Crystal record: Pb2HfTiO6 (R3m)

Pb2HfTiO6 was derived from Pb2ZrTiO6 (Amm2; itself made from PbTiO3 by substitution) by replacing Zr by Hf, then relaxing it anew from a structure of space group R3m.

How was it computed?
We optimised the atoms and lattice with plane-wave PBEsol in our DFT code, keeping the symmetry. We then ran the hybrid HSE06 (our DFT code) on the result. For comparison we relaxed it with local-orbital PBE+U (SIESTA; U = 3.5 eV on Ti 3d).

Computing times, on virtual CPUs of a shared Intel Xeon (Granite Rapids) server
Method | k-points | One run
PBEsol (our DFT code) | 6×6×6 | 1.9 min on 1 CPU
PBE+U (SIESTA) | 6×6×6 | not given
SCAN (VASP) | 6×6×6 | not given
HSE06 (our DFT code) | 3×3×3 | 3.5 min on 1 CPU
One run is the wall time to compute the 10-atom cell from scratch, at fixed geometry with those k-points, plus any analysis of its bands, orbitals and charges, which differs between methods.

The HSE06 k-mesh misses a band edge, which was reached by a step of 0.40 eV along the PBEsol bands. Spin-orbit coupling is left out of the properties listed below, though the crystal holds Pb. A review of the runs doubts the band gap from HSE06 (our DFT code), as the step to a band edge, which was taken from another method's bands, may not hold here.

Where are the atoms?
Trigonal, R3m (No. 160, hexagonal axes), with a = 5.689 Å, c = 14.105 Å
O 9b (0.1663, 0.3326, 0.0880), 9b (0.0189, 0.5095, 0.2502)
Ti 3a (0, 0, 0.4877)
Hf 3a (0, 0, 0.9883)
Pb 3a (0, 0, 0.2222), 3a (0, 0, 0.7195)

What is known of its stability?
At 0 K, PBEsol finds it unstable, with imaginary vibration at the zone centre (down to 65i cm⁻¹). In PBEsol another structure, of space group P4mm, lies 8 meV/atom lower.

What does the calculation predict?
Property | PBEsol | HSE06 | PBE+U
Band gap (eV) | 2.59 | 4.16 | 2.72
Formation energy (eV/atom) | −2.467 | n/a | n/a
Volume per atom (Å³) | 13.18 | n/a | 13.69
Bulk modulus (GPa) | 140 | n/a | n/a
Harmonic-mean electron mass (m_e) | 1.192 | n/a | 0.304
Harmonic-mean hole mass (m_e) | 0.62 | n/a | 0.58

In PBEsol the gap is indirect; the valence edge is mainly O p and Pb s; the conduction edge is mainly Ti d.